Relaxed structures: InP

One point defect at a time was put into InP: P vacancy; In interstitial; Li interstitial. The perfect cell has 32 atoms. Its lattice was held, and the atoms relaxed.

A neutral Li interstitial in InP (F-43m), 32-atom cell, relaxed in PBEsol (VASP):
{"group": "I-43m", "cell": {"a": 11.755}, "sites": [["In", "8c", 0.2494, 0.2494, 0.7506], ["In", "12d", 0, 0.25, 0.5], ["In", "12e", 0, 0, 0.256], ["Li", "2a", 0, 0, 0], ["P", "8c", 0.1244, 0.1244, 0.1244], ["P", "24g", 0.1236, 0.3739, 0.3739]]}
